Relaxed structures: Be2C

In Be2C, one C atom in 8 was replaced by N or P. All runs used one cell of 24 atoms, in which the atoms and the lattice relaxed.

Be2C (Fm-3m), relaxed in PBEsol+D3(BJ) (GPAW):
{"group": "Fm-3m", "cell": {"a": 4.295}, "sites": [["Be", "8c", 0.25, 0.25, 0.25], ["C", "4a", 0, 0, 0]]}

N substituting for C in Be2C (Fm-3m), 1 in 8, relaxed in r2SCAN (VASP):
{"group": "Fm-3m", "cell": {"a": 8.654}, "sites": [["Be", "32f", 0.1237, 0.1237, 0.3763], ["Be", "32f", 0.1282, 0.1282, 0.1282], ["C", "4b", 0, 0, 0.5], ["C", "24d", 0, 0.25, 0.25], ["N", "4a", 0, 0, 0]]}

N substituting for C in Be2C (Fm-3m), 1 in 8, relaxed in PBEsol (VASP):
{"group": "Fm-3m", "cell": {"a": 8.631}, "sites": [["Be", "32f", 0.1238, 0.1238, 0.3762], ["Be", "32f", 0.128, 0.128, 0.128], ["C", "4b", 0, 0, 0.5], ["C", "24d", 0, 0.25, 0.25], ["N", "4a", 0, 0, 0]]}

N substituting for C in Be2C (Fm-3m), 1 in 8, relaxed in PBEsol+D3(BJ) (GPAW):
{"group": "Fm-3m", "cell": {"a": 8.591}, "sites": [["Be", "32f", 0.1238, 0.1238, 0.3762], ["Be", "32f", 0.1279, 0.1279, 0.1279], ["C", "4b", 0, 0, 0.5], ["C", "24d", 0, 0.25, 0.25], ["N", "4a", 0, 0, 0]]}

P substituting for C in Be2C (Fm-3m), 1 in 8, relaxed in r2SCAN (VASP):
{"group": "Fm-3m", "cell": {"a": 8.895}, "sites": [["Be", "32f", 0.1225, 0.1225, 0.3775], ["Be", "32f", 0.1355, 0.1355, 0.1355], ["C", "4b", 0, 0, 0.5], ["C", "24d", 0, 0.25, 0.25], ["P", "4a", 0, 0, 0]]}

P substituting for C in Be2C (Fm-3m), 1 in 8, relaxed in PBEsol (VASP):
{"group": "Fm-3m", "cell": {"a": 8.866}, "sites": [["Be", "32f", 0.1225, 0.1225, 0.3775], ["Be", "32f", 0.1357, 0.1357, 0.1357], ["C", "4b", 0, 0, 0.5], ["C", "24d", 0, 0.25, 0.25], ["P", "4a", 0, 0, 0]]}

P substituting for C in Be2C (Fm-3m), 1 in 8, relaxed in PBEsol+D3(BJ) (GPAW):
{"group": "Fm-3m", "cell": {"a": 8.819}, "sites": [["Be", "32f", 0.1225, 0.1225, 0.3775], ["Be", "32f", 0.1356, 0.1356, 0.1356], ["C", "4b", 0, 0, 0.5], ["C", "24d", 0, 0.25, 0.25], ["P", "4a", 0, 0, 0]]}
